Relaxed structures from a DFT study of Y on Mo's site in MoSe2 (P63/mmc)

They can include metastable forms and reference structures, such as a clean host or a free molecule. Learned potentials proposed many of the starting structures, and made any amorphous part.

A periodic cell (Mo17Se36Y, charge -1), relaxed in r2SCAN+rVV10:
54
Lattice="9.916 0 0 4.958 8.5875 0 0 0 13.0926" pbc="T T T"
Se 8.1 0.861 1.536
Se 1.806 0.863 1.553
Se 4.953 0.95 1.601
Se 3.309 3.822 1.631
Se 6.632 3.818 1.632
Se 9.914 3.999 1.553
Se 4.964 6.708 1.633
Se 8.291 6.691 1.584
Se 11.554 6.681 1.597
Mo 3.349 1.887 3.269
Mo 6.544 1.887 3.271
Y 9.891 1.895 3.266
Mo 4.968 4.781 3.271
Mo 11.57 4.823 3.272
Mo 8.266 4.857 3.272
Mo 6.693 7.592 3.268
Mo 9.912 7.629 3.271
Mo 13.159 7.585 3.269
Se 4.953 0.948 4.94
Se 3.31 3.821 4.909
Se 6.632 3.817 4.909
Se 4.966 6.708 4.906
Se 11.556 6.679 4.944
Se 1.805 0.862 4.982
Se 8.105 0.861 5.001
Se 9.913 3.992 4.989
Se 8.289 6.692 4.956
Se 3.306 1.907 8.156
Se 6.61 1.908 8.156
Se 9.916 1.907 8.156
Se 4.957 4.771 8.155
Se 8.262 4.77 8.156
Se 11.569 4.77 8.155
Se 6.61 7.633 8.158
Se 9.917 7.634 8.157
Se 13.22 7.633 8.156
Mo 1.658 0.959 9.817
Mo 4.962 0.96 9.816
Mo 8.267 0.958 9.816
Mo 3.311 3.821 9.816
Mo 6.614 3.821 9.816
Mo 9.921 3.822 9.815
Mo 4.962 6.683 9.815
Mo 8.267 6.683 9.816
Mo 11.575 6.682 9.816
Se 3.305 1.908 11.477
Se 6.609 1.907 11.476
Se 9.915 1.909 11.476
Se 4.957 4.771 11.477
Se 8.262 4.771 11.474
Se 11.569 4.771 11.476
Se 6.61 7.633 11.476
Se 9.918 7.634 11.475
Se 13.22 7.633 11.476

A periodic cell (Mo17Se36Y, charge -1, atomic moments summing to 1.7 μB), relaxed in r2SCAN+rVV10:
54
Lattice="9.916 0 0 4.958 8.5875 0 0 0 13.0926" pbc="T T T"
Se 1.816 0.86 1.535
Se 8.127 0.878 1.536
Se 9.915 4.011 1.538
Se 4.974 0.938 1.573
Se 3.271 3.8 1.647
Se 6.622 3.817 1.635
Se 4.961 6.69 1.633
Se 8.285 6.695 1.575
Se 11.558 6.709 1.575
Mo 3.389 1.837 3.27
Mo 6.545 1.875 3.27
Y 9.921 1.909 3.27
Mo 4.947 4.764 3.27
Mo 8.244 4.863 3.271
Mo 11.548 4.881 3.27
Mo 6.678 7.571 3.269
Mo 9.917 7.637 3.27
Mo 13.163 7.593 3.27
Se 3.271 3.8 4.893
Se 6.622 3.816 4.905
Se 4.962 6.69 4.906
Se 1.817 0.859 5.003
Se 4.975 0.936 4.968
Se 8.128 0.877 5.004
Se 9.915 4.009 5.004
Se 8.285 6.695 4.965
Se 11.559 6.707 4.965
Se 3.305 1.908 8.157
Se 6.61 1.908 8.157
Se 9.916 1.908 8.155
Se 4.956 4.77 8.154
Se 8.261 4.769 8.157
Se 11.568 4.77 8.156
Se 6.608 7.632 8.158
Se 9.915 7.634 8.158
Se 13.221 7.634 8.156
Mo 1.658 0.958 9.816
Mo 4.962 0.96 9.816
Mo 8.268 0.959 9.816
Mo 3.31 3.821 9.816
Mo 6.612 3.821 9.816
Mo 9.92 3.822 9.815
Mo 4.961 6.68 9.815
Mo 8.266 6.683 9.816
Mo 11.574 6.683 9.815
Se 3.305 1.908 11.476
Se 6.611 1.908 11.476
Se 9.916 1.908 11.476
Se 4.956 4.769 11.478
Se 8.261 4.769 11.473
Se 11.569 4.771 11.475
Se 6.608 7.632 11.475
Se 9.916 7.632 11.473
Se 13.221 7.633 11.474

A periodic cell (Mo17Se36Y, charge +1), relaxed in r2SCAN+rVV10:
54
Lattice="9.916 0 0 4.958 8.5875 0 0 0 13.0926" pbc="T T T"
Se 8.128 0.877 1.549
Se 9.901 4.009 1.542
Se 8.304 6.676 1.537
Se 1.823 0.829 1.556
Se 4.973 0.938 1.594
Se 6.603 3.823 1.619
Se 4.968 6.713 1.635
Se 11.553 6.699 1.585
Se 3.272 3.792 1.654
Mo 3.379 1.839 3.281
Mo 6.554 1.903 3.27
Y 9.912 1.911 3.279
Mo 4.941 4.781 3.271
Mo 8.209 4.864 3.269
Mo 11.522 4.87 3.272
Mo 6.74 7.524 3.266
Mo 9.903 7.621 3.272
Mo 13.155 7.599 3.271
Se 3.267 3.804 4.894
Se 6.604 3.826 4.922
Se 4.968 6.713 4.906
Se 1.826 0.824 4.995
Se 4.976 0.937 4.951
Se 8.121 0.874 5.001
Se 9.904 4.017 5.003
Se 8.303 6.672 5.006
Se 11.553 6.706 4.956
Se 3.307 1.904 8.166
Se 6.609 1.906 8.168
Se 9.917 1.904 8.165
Se 4.953 4.766 8.167
Se 8.263 4.767 8.167
Se 11.568 4.768 8.163
Se 6.612 7.631 8.169
Se 9.917 7.635 8.17
Se 13.221 7.633 8.166
Mo 1.66 0.957 9.822
Mo 4.961 0.961 9.824
Mo 8.27 0.96 9.822
Mo 3.309 3.821 9.821
Mo 6.614 3.82 9.822
Mo 9.921 3.822 9.819
Mo 4.96 6.684 9.821
Mo 8.269 6.684 9.822
Mo 11.576 6.681 9.82
Se 3.301 1.909 11.48
Se 6.611 1.909 11.478
Se 9.916 1.909 11.477
Se 4.952 4.772 11.476
Se 8.262 4.771 11.473
Se 11.566 4.773 11.477
Se 6.609 7.634 11.476
Se 9.919 7.633 11.474
Se 13.217 7.635 11.476

A periodic cell (Mo17Se36Y, charge +1, atomic moments summing to 1.7 μB), relaxed in r2SCAN+rVV10:
54
Lattice="9.916 0 0 4.958 8.5875 0 0 0 13.0926" pbc="T T T"
Se 1.806 0.863 1.542
Se 8.123 0.871 1.538
Se 9.914 3.995 1.542
Se 4.964 0.94 1.584
Se 3.292 3.809 1.637
Se 6.631 3.811 1.638
Se 4.962 6.7 1.637
Se 8.288 6.694 1.576
Se 11.555 6.692 1.581
Mo 3.373 1.859 3.273
Mo 6.535 1.864 3.274
Y 9.912 1.905 3.271
Mo 4.958 4.771 3.272
Mo 8.265 4.87 3.273
Mo 11.559 4.856 3.271
Mo 6.696 7.585 3.272
Mo 9.918 7.636 3.272
Mo 13.142 7.589 3.271
Se 3.29 3.813 4.907
Se 6.63 3.813 4.907
Se 4.961 6.702 4.905
Se 1.802 0.867 5.002
Se 4.96 0.941 4.961
Se 8.122 0.875 5.005
Se 9.913 4 5
Se 8.287 6.698 4.968
Se 11.555 6.695 4.962
Se 3.306 1.905 8.16
Se 6.61 1.905 8.16
Se 9.917 1.905 8.157
Se 4.957 4.768 8.158
Se 8.263 4.768 8.159
Se 11.57 4.768 8.158
Se 6.611 7.632 8.163
Se 9.916 7.633 8.161
Se 13.222 7.632 8.16
Mo 1.657 0.959 9.816
Mo 4.962 0.959 9.815
Mo 8.267 0.958 9.814
Mo 3.309 3.82 9.814
Mo 6.614 3.821 9.813
Mo 9.921 3.821 9.811
Mo 4.962 6.682 9.814
Mo 8.266 6.683 9.813
Mo 11.573 6.683 9.812
Se 3.304 1.911 11.471
Se 6.61 1.91 11.468
Se 9.914 1.911 11.471
Se 4.956 4.771 11.47
Se 8.262 4.772 11.465
Se 11.567 4.773 11.467
Se 6.609 7.634 11.468
Se 9.916 7.634 11.467
Se 13.219 7.634 11.467

A periodic cell (Mo17Se36Y, atomic moments summing to 0.9 μB), relaxed in r2SCAN+rVV10:
54
Lattice="9.916 0 0 4.958 8.5875 0 0 0 13.0926" pbc="T T T"
Se 1.821 0.849 1.548
Se 8.118 0.872 1.542
Se 4.968 0.942 1.586
Se 3.28 3.806 1.642
Se 6.624 3.819 1.631
Se 9.909 4.013 1.553
Se 4.964 6.7 1.633
Se 8.293 6.693 1.56
Se 11.555 6.7 1.585
Mo 3.376 1.851 3.27
Mo 6.548 1.883 3.269
Y 9.913 1.9 3.27
Mo 4.952 4.771 3.27
Mo 8.241 4.875 3.271
Mo 11.548 4.865 3.271
Mo 6.7 7.558 3.269
Mo 9.909 7.631 3.27
Mo 13.161 7.594 3.271
Se 3.28 3.805 4.899
Se 6.624 3.818 4.91
Se 4.965 6.701 4.906
Se 1.821 0.848 4.99
Se 4.969 0.941 4.954
Se 8.119 0.871 4.998
Se 9.909 4.013 4.99
Se 8.293 6.694 4.98
Se 11.556 6.699 4.955
Se 3.305 1.906 8.158
Se 6.61 1.907 8.158
Se 9.916 1.906 8.157
Se 4.956 4.769 8.157
Se 8.262 4.769 8.158
Se 11.569 4.77 8.156
Se 6.61 7.633 8.161
Se 9.917 7.634 8.16
Se 13.22 7.632 8.158
Mo 1.658 0.959 9.818
Mo 4.962 0.96 9.816
Mo 8.268 0.959 9.816
Mo 3.309 3.821 9.816
Mo 6.613 3.821 9.816
Mo 9.921 3.821 9.814
Mo 4.961 6.682 9.815
Mo 8.267 6.683 9.816
Mo 11.574 6.683 9.815
Se 3.305 1.909 11.475
Se 6.609 1.908 11.473
Se 9.915 1.909 11.474
Se 4.955 4.77 11.474
Se 8.263 4.771 11.47
Se 11.567 4.772 11.473
Se 6.608 7.633 11.473
Se 9.918 7.634 11.472
Se 13.22 7.634 11.473

A periodic cell (Mo17Se36Y, atomic moments summing to 2.6 μB), relaxed in r2SCAN+rVV10:
54
Lattice="9.916 0 0 4.958 8.5875 0 0 0 13.0926" pbc="T T T"
Se 1.808 0.863 1.534
Se 8.121 0.873 1.533
Se 9.915 4.003 1.535
Se 4.966 0.938 1.576
Se 3.29 3.809 1.638
Se 6.627 3.814 1.635
Se 4.962 6.698 1.635
Se 8.289 6.695 1.577
Se 11.553 6.698 1.575
Mo 3.377 1.858 3.271
Mo 6.535 1.869 3.273
Y 9.914 1.907 3.27
Mo 4.956 4.769 3.27
Mo 8.259 4.861 3.272
Mo 11.56 4.859 3.27
Mo 6.687 7.585 3.269
Mo 9.92 7.637 3.27
Mo 13.147 7.588 3.268
Se 3.289 3.811 4.902
Se 6.628 3.814 4.906
Se 4.961 6.698 4.905
Se 1.809 0.863 5.006
Se 4.965 0.936 4.965
Se 8.12 0.873 5.007
Se 9.914 4.002 5.006
Se 8.288 6.697 4.963
Se 11.555 6.699 4.964
Se 3.306 1.907 8.159
Se 6.61 1.906 8.159
Se 9.916 1.906 8.157
Se 4.957 4.769 8.156
Se 8.262 4.769 8.158
Se 11.568 4.769 8.157
Se 6.609 7.631 8.16
Se 9.915 7.633 8.161
Se 13.222 7.633 8.158
Mo 1.658 0.958 9.816
Mo 4.963 0.96 9.817
Mo 8.268 0.959 9.816
Mo 3.311 3.821 9.816
Mo 6.613 3.821 9.815
Mo 9.921 3.822 9.815
Mo 4.962 6.682 9.816
Mo 8.266 6.682 9.816
Mo 11.574 6.683 9.815
Se 3.304 1.909 11.474
Se 6.611 1.909 11.473
Se 9.915 1.909 11.474
Se 4.956 4.771 11.475
Se 8.261 4.771 11.471
Se 11.568 4.772 11.472
Se 6.609 7.633 11.473
Se 9.915 7.632 11.471
Se 13.219 7.634 11.472

A periodic cell (Mo17Se36Y, charge -3), relaxed in r2SCAN+rVV10:
54
Lattice="9.916 0 0 4.958 8.5875 0 0 0 13.0926" pbc="T T T"
Se 1.805 0.88 1.522
Se 8.144 0.888 1.528
Se 9.929 3.99 1.522
Se 4.978 0.951 1.584
Se 3.302 3.815 1.645
Se 6.633 3.821 1.637
Se 4.972 6.699 1.64
Se 8.289 6.696 1.608
Se 11.575 6.702 1.59
Mo 3.374 1.865 3.273
Mo 6.558 1.884 3.272
Y 9.918 1.907 3.268
Mo 4.968 4.776 3.273
Mo 8.278 4.834 3.271
Mo 11.564 4.848 3.272
Mo 6.672 7.611 3.273
Mo 9.932 7.644 3.273
Mo 13.177 7.599 3.276
Se 3.301 3.815 4.9
Se 6.635 3.821 4.905
Se 4.973 6.697 4.91
Se 8.289 6.694 4.936
Se 1.804 0.879 5.021
Se 4.978 0.95 4.962
Se 8.143 0.884 5.023
Se 9.927 3.984 5.019
Se 11.575 6.699 4.957
Se 4.97 4.779 8.148
Se 3.319 1.915 8.155
Se 6.624 1.915 8.156
Se 9.929 1.917 8.154
Se 8.274 4.777 8.156
Se 11.581 4.778 8.154
Se 6.62 7.638 8.155
Se 9.927 7.641 8.156
Se 13.235 7.643 8.153
Mo 1.671 0.964 9.818
Mo 4.975 0.967 9.82
Mo 8.281 0.966 9.819
Mo 3.325 3.829 9.819
Mo 6.623 3.828 9.818
Mo 9.933 3.83 9.82
Mo 4.973 6.686 9.819
Mo 8.278 6.689 9.819
Mo 11.587 6.69 9.817
Se 3.318 1.915 11.484
Se 6.626 1.915 11.485
Se 9.93 1.915 11.483
Se 4.971 4.777 11.49
Se 8.272 4.777 11.482
Se 11.583 4.779 11.482
Se 6.621 7.64 11.482
Se 9.929 7.639 11.482
Se 13.234 7.641 11.482

A periodic cell (Mo17Se36Y, charge -2, atomic moments summing to 0.8 μB), relaxed in r2SCAN+rVV10:
54
Lattice="9.916 0 0 4.958 8.5875 0 0 0 13.0926" pbc="T T T"
Se 1.808 0.872 1.54
Se 8.126 0.869 1.534
Se 9.928 3.981 1.545
Se 4.966 0.948 1.595
Se 3.316 3.819 1.635
Se 6.643 3.815 1.636
Se 4.976 6.702 1.638
Se 8.296 6.691 1.594
Se 11.568 6.682 1.593
Mo 3.366 1.884 3.272
Mo 6.557 1.879 3.273
Y 9.914 1.891 3.278
Mo 4.976 4.777 3.272
Mo 8.281 4.845 3.273
Mo 11.578 4.826 3.273
Mo 6.691 7.596 3.272
Mo 9.925 7.63 3.271
Mo 13.17 7.588 3.271
Se 4.967 0.945 4.948
Se 3.317 3.819 4.909
Se 6.642 3.814 4.907
Se 4.976 6.702 4.907
Se 8.297 6.691 4.95
Se 11.569 6.681 4.949
Se 1.815 0.868 5.01
Se 8.123 0.865 5.014
Se 9.928 3.983 5.006
Se 4.958 4.772 8.15
Se 3.306 1.91 8.153
Se 6.61 1.909 8.153
Se 9.915 1.909 8.152
Se 8.262 4.771 8.153
Se 11.569 4.771 8.152
Se 6.609 7.633 8.153
Se 9.916 7.635 8.154
Se 13.221 7.634 8.152
Mo 1.658 0.959 9.814
Mo 4.962 0.961 9.815
Mo 8.267 0.959 9.814
Mo 3.311 3.822 9.814
Mo 6.612 3.821 9.815
Mo 9.921 3.823 9.814
Mo 4.962 6.682 9.814
Mo 8.266 6.683 9.814
Mo 11.574 6.683 9.814
Se 3.304 1.909 11.477
Se 6.611 1.908 11.477
Se 9.916 1.908 11.476
Se 4.958 4.771 11.479
Se 8.262 4.771 11.475
Se 11.569 4.771 11.476
Se 6.609 7.634 11.476
Se 9.916 7.633 11.475
Se 13.221 7.634 11.476

A periodic cell (Mo37Se76Y, charge -1, atomic moments summing to 1.7 μB), relaxed in r2SCAN+rVV10:
114
Lattice="-11.5687 -8.5875 0 -13.2214 5.725 0 -6.6107 0 -13.0926" pbc="T T T"
Se -16.35 -7.743 -11.545
Se -24.769 -4.789 -11.483
Se -21.474 -4.784 -11.462
Se -18.186 -4.562 -11.544
Se -26.368 -1.951 -11.502
Se -9.983 -1.961 -11.483
Se -23.121 -1.916 -11.479
Se -13.255 -1.938 -11.484
Se -19.855 -1.838 -11.486
Se -16.528 -1.825 -11.502
Se -24.823 0.928 -11.483
Se -11.638 0.925 -11.484
Se -8.438 0.852 -11.536
Se -21.509 0.974 -11.484
Se -18.199 0.985 -11.48
Se -14.882 0.95 -11.49
Se -19.845 3.836 -11.46
Se -16.48 3.768 -11.493
Se -14.928 -4.801 -11.439
Mo -14.756 -6.77 -9.819
Y -18.173 -6.676 -9.819
Mo -26.411 -3.842 -9.819
Mo -23.128 -3.828 -9.819
Mo -13.249 -3.84 -9.819
Mo -19.868 -3.714 -9.819
Mo -16.55 -3.671 -9.819
Mo -24.774 -0.975 -9.819
Mo -11.623 -0.986 -9.819
Mo -8.356 -1.013 -9.82
Mo -21.496 -0.918 -9.819
Mo -18.186 -0.912 -9.819
Mo -14.881 -0.94 -9.819
Mo -23.183 1.878 -9.819
Mo -19.857 1.926 -9.819
Mo -16.517 1.893 -9.819
Mo -13.252 1.895 -9.819
Mo -10.008 1.865 -9.819
Mo -18.103 4.684 -9.82
Se -21.474 -4.784 -8.177
Se -14.927 -4.802 -8.198
Se -11.601 -4.797 -8.155
Se -9.982 -1.961 -8.155
Se -23.121 -1.916 -8.159
Se -13.255 -1.938 -8.154
Se -19.854 -1.838 -8.153
Se -11.638 0.925 -8.155
Se -21.508 0.974 -8.155
Se -18.199 0.985 -8.159
Se -19.844 3.837 -8.179
Se -13.2 3.798 -8.155
Se -16.35 -7.744 -8.094
Se -18.186 -4.562 -8.095
Se -26.368 -1.951 -8.136
Se -16.528 -1.825 -8.137
Se -8.437 0.852 -8.103
Se -14.882 0.95 -8.149
Se -16.48 3.769 -8.145
Se -18.178 -6.679 -4.941
Se -14.87 -6.678 -4.932
Se -11.568 -6.679 -4.926
Se -23.137 -3.815 -4.932
Se -19.834 -3.815 -4.934
Se -16.523 -3.815 -4.934
Se -13.221 -3.818 -4.931
Se -9.917 -3.817 -4.931
Se -21.486 -0.955 -4.932
Se -18.178 -0.954 -4.933
Se -14.872 -0.954 -4.931
Se -11.568 -0.954 -4.934
Se -8.262 -0.957 -4.935
Se -4.958 -0.957 -4.933
Se -19.831 1.909 -4.934
Se -16.527 1.909 -4.932
Se -13.222 1.909 -4.932
Se -9.918 1.911 -4.935
Se -14.874 4.772 -4.93
Mo -13.22 -7.633 -3.267
Mo -21.485 -4.77 -3.273
Mo -18.178 -4.769 -3.278
Mo -14.873 -4.77 -3.272
Mo -11.568 -4.77 -3.268
Mo -8.262 -4.77 -3.275
Mo -23.136 -1.908 -3.268
Mo -19.831 -1.907 -3.273
Mo -16.525 -1.908 -3.273
Mo -13.22 -1.908 -3.273
Mo -9.915 -1.907 -3.274
Mo -6.609 -1.909 -3.272
Mo -18.179 0.955 -3.273
Mo -14.873 0.955 -3.272
Mo -11.569 0.955 -3.273
Mo -8.263 0.955 -3.279
Mo -4.957 0.954 -3.277
Mo -16.526 3.817 -3.272
Mo -13.22 3.817 -3.273
Se -14.877 -6.678 -1.612
Se -11.567 -6.679 -1.604
Se -23.138 -3.819 -1.611
Se -19.831 -3.817 -1.615
Se -16.527 -3.817 -1.613
Se -13.223 -3.815 -1.611
Se -9.912 -3.815 -1.612
Se -6.611 -3.818 -1.612
Se -21.481 -0.952 -1.612
Se -18.178 -0.954 -1.614
Se -14.873 -0.954 -1.613
Se -11.568 -0.953 -1.613
Se -8.262 -0.952 -1.616
Se -4.958 -0.953 -1.613
Se -16.527 1.908 -1.613
Se -13.221 1.91 -1.612
Se -9.915 1.908 -1.616
Se -6.611 1.909 -1.619
Se -14.874 4.768 -1.611

A periodic cell (Mo37Se76Y, charge +1), relaxed in r2SCAN+rVV10:
114
Lattice="-11.5687 -8.5875 0 -13.2214 5.725 0 -6.6107 0 -13.0926" pbc="T T T"
Se -16.316 -7.753 -11.526
Se -24.753 -4.784 -11.486
Se -21.462 -4.779 -11.469
Se -18.175 -4.554 -11.526
Se -9.988 -1.968 -11.491
Se -26.342 -1.949 -11.504
Se -23.103 -1.91 -11.484
Se -13.248 -1.938 -11.491
Se -19.845 -1.828 -11.488
Se -16.516 -1.817 -11.504
Se -8.44 0.848 -11.522
Se -24.812 0.933 -11.485
Se -14.871 0.949 -11.492
Se -11.636 0.927 -11.488
Se -21.494 0.983 -11.493
Se -18.194 0.99 -11.487
Se -16.45 3.756 -11.504
Se -19.826 3.859 -11.454
Se -14.914 -4.802 -11.448
Mo -14.724 -6.759 -9.821
Y -18.158 -6.678 -9.818
Mo -26.397 -3.841 -9.822
Mo -23.106 -3.824 -9.821
Mo -13.245 -3.836 -9.822
Mo -19.858 -3.712 -9.82
Mo -16.536 -3.668 -9.821
Mo -24.752 -0.971 -9.822
Mo -11.616 -0.986 -9.821
Mo -8.378 -1.014 -9.821
Mo -21.485 -0.905 -9.822
Mo -18.173 -0.902 -9.822
Mo -14.867 -0.942 -9.822
Mo -23.163 1.878 -9.822
Mo -19.849 1.937 -9.822
Mo -16.512 1.892 -9.822
Mo -13.243 1.9 -9.821
Mo -10.011 1.875 -9.82
Mo -18.053 4.68 -9.821
Se -21.463 -4.778 -8.172
Se -14.914 -4.803 -8.195
Se -11.59 -4.792 -8.159
Se -9.988 -1.969 -8.152
Se -23.103 -1.909 -8.159
Se -13.248 -1.938 -8.152
Se -19.846 -1.827 -8.155
Se -14.872 0.949 -8.151
Se -11.638 0.926 -8.154
Se -21.494 0.983 -8.15
Se -18.194 0.99 -8.157
Se -13.184 3.804 -8.157
Se -19.826 3.858 -8.189
Se -16.313 -7.754 -8.114
Se -18.175 -4.551 -8.114
Se -26.341 -1.949 -8.14
Se -16.516 -1.816 -8.14
Se -8.441 0.846 -8.117
Se -16.45 3.755 -8.14
Se -18.177 -6.679 -4.942
Se -14.868 -6.679 -4.931
Se -11.567 -6.678 -4.924
Se -23.137 -3.814 -4.93
Se -19.833 -3.814 -4.936
Se -16.523 -3.814 -4.935
Se -13.221 -3.818 -4.93
Se -9.918 -3.818 -4.929
Se -21.487 -0.953 -4.93
Se -18.179 -0.953 -4.933
Se -14.872 -0.953 -4.931
Se -11.568 -0.954 -4.932
Se -8.264 -0.957 -4.936
Se -4.956 -0.957 -4.933
Se -19.833 1.909 -4.933
Se -16.527 1.908 -4.931
Se -13.222 1.91 -4.931
Se -9.919 1.91 -4.935
Se -14.873 4.773 -4.928
Mo -13.221 -7.633 -3.267
Mo -21.484 -4.771 -3.276
Mo -18.179 -4.77 -3.281
Mo -14.873 -4.77 -3.274
Mo -11.569 -4.77 -3.267
Mo -8.264 -4.77 -3.272
Mo -23.136 -1.908 -3.267
Mo -19.832 -1.908 -3.275
Mo -16.526 -1.907 -3.275
Mo -13.221 -1.908 -3.274
Mo -9.915 -1.908 -3.274
Mo -6.611 -1.909 -3.274
Mo -18.18 0.955 -3.274
Mo -14.873 0.955 -3.273
Mo -11.569 0.955 -3.274
Mo -8.263 0.954 -3.281
Mo -4.957 0.954 -3.279
Mo -16.526 3.816 -3.273
Mo -13.221 3.817 -3.272
Se -14.878 -6.678 -1.615
Se -11.568 -6.679 -1.605
Se -23.135 -3.819 -1.614
Se -19.83 -3.817 -1.62
Se -16.528 -3.817 -1.618
Se -13.224 -3.814 -1.613
Se -9.914 -3.813 -1.613
Se -6.612 -3.817 -1.615
Se -21.48 -0.953 -1.613
Se -18.178 -0.954 -1.617
Se -14.874 -0.954 -1.616
Se -11.568 -0.954 -1.616
Se -8.262 -0.951 -1.619
Se -4.958 -0.952 -1.617
Se -16.527 1.908 -1.616
Se -13.221 1.91 -1.614
Se -9.914 1.907 -1.62
Se -6.61 1.909 -1.624
Se -14.875 4.769 -1.612

A periodic cell (Mo37Se76Y, atomic moments summing to 2.6 μB), relaxed in r2SCAN+rVV10:
114
Lattice="-11.5687 -8.5875 0 -13.2214 5.725 0 -6.6107 0 -13.0926" pbc="T T T"
Se -16.341 -7.736 -11.543
Se -24.753 -4.778 -11.484
Se -18.177 -4.551 -11.544
Se -9.983 -1.961 -11.496
Se -26.359 -1.94 -11.498
Se -23.107 -1.908 -11.483
Se -13.244 -1.931 -11.484
Se -19.842 -1.816 -11.499
Se -16.515 -1.823 -11.499
Se -8.445 0.85 -11.543
Se -24.805 0.933 -11.484
Se -11.64 0.925 -11.5
Se -21.493 0.983 -11.485
Se -18.185 0.991 -11.485
Se -14.87 0.958 -11.488
Se -16.459 3.771 -11.501
Se -19.833 3.854 -11.451
Se -21.449 -4.782 -11.45
Se -14.903 -4.788 -11.449
Y -18.178 -6.674 -9.819
Mo -14.747 -6.745 -9.819
Mo -26.398 -3.839 -9.819
Mo -23.112 -3.814 -9.819
Mo -13.232 -3.835 -9.819
Mo -19.833 -3.67 -9.819
Mo -16.519 -3.674 -9.819
Mo -24.756 -0.969 -9.819
Mo -11.609 -0.975 -9.82
Mo -8.38 -1.027 -9.82
Mo -21.484 -0.913 -9.819
Mo -18.178 -0.902 -9.819
Mo -14.87 -0.933 -9.819
Mo -10.037 1.848 -9.819
Mo -23.168 1.888 -9.819
Mo -19.839 1.93 -9.819
Mo -16.51 1.902 -9.819
Mo -13.233 1.903 -9.819
Mo -18.06 4.699 -9.819
Se -21.449 -4.782 -8.188
Se -14.903 -4.789 -8.189
Se -11.583 -4.792 -8.154
Se -23.106 -1.908 -8.154
Se -13.243 -1.931 -8.154
Se -21.493 0.983 -8.154
Se -18.185 0.992 -8.154
Se -14.87 0.958 -8.15
Se -13.184 3.81 -8.154
Se -19.833 3.854 -8.188
Se -16.341 -7.737 -8.095
Se -18.177 -4.552 -8.094
Se -9.982 -1.96 -8.143
Se -26.358 -1.94 -8.14
Se -19.841 -1.816 -8.14
Se -16.515 -1.823 -8.139
Se -8.444 0.85 -8.096
Se -11.64 0.924 -8.139
Se -16.458 3.771 -8.137
Se -18.179 -6.679 -4.941
Se -14.87 -6.678 -4.932
Se -11.568 -6.679 -4.926
Se -23.136 -3.815 -4.931
Se -19.834 -3.815 -4.933
Se -16.523 -3.815 -4.933
Se -13.22 -3.818 -4.931
Se -9.917 -3.817 -4.93
Se -21.485 -0.954 -4.93
Se -18.178 -0.954 -4.931
Se -14.873 -0.954 -4.931
Se -11.569 -0.954 -4.931
Se -8.262 -0.957 -4.933
Se -4.958 -0.957 -4.933
Se -19.831 1.91 -4.933
Se -16.527 1.908 -4.931
Se -13.222 1.909 -4.931
Se -9.918 1.911 -4.933
Se -14.874 4.772 -4.93
Mo -13.221 -7.633 -3.268
Mo -21.485 -4.769 -3.272
Mo -18.178 -4.77 -3.278
Mo -14.873 -4.77 -3.273
Mo -11.568 -4.77 -3.268
Mo -8.261 -4.77 -3.274
Mo -23.136 -1.908 -3.268
Mo -19.831 -1.907 -3.273
Mo -16.525 -1.908 -3.272
Mo -13.22 -1.908 -3.272
Mo -9.915 -1.907 -3.273
Mo -6.61 -1.909 -3.272
Mo -18.179 0.955 -3.273
Mo -14.873 0.955 -3.272
Mo -11.569 0.956 -3.272
Mo -8.263 0.955 -3.279
Mo -4.957 0.954 -3.278
Mo -16.526 3.817 -3.273
Mo -13.22 3.817 -3.274
Se -14.877 -6.678 -1.614
Se -11.568 -6.679 -1.605
Se -23.138 -3.818 -1.612
Se -19.83 -3.817 -1.616
Se -16.527 -3.818 -1.614
Se -13.223 -3.816 -1.612
Se -9.912 -3.815 -1.613
Se -6.611 -3.818 -1.612
Se -21.481 -0.951 -1.613
Se -18.178 -0.954 -1.614
Se -14.874 -0.954 -1.614
Se -11.568 -0.953 -1.614
Se -8.262 -0.952 -1.616
Se -4.958 -0.953 -1.615
Se -16.527 1.908 -1.614
Se -13.221 1.911 -1.613
Se -9.915 1.908 -1.616
Se -6.611 1.909 -1.62
Se -14.873 4.768 -1.613
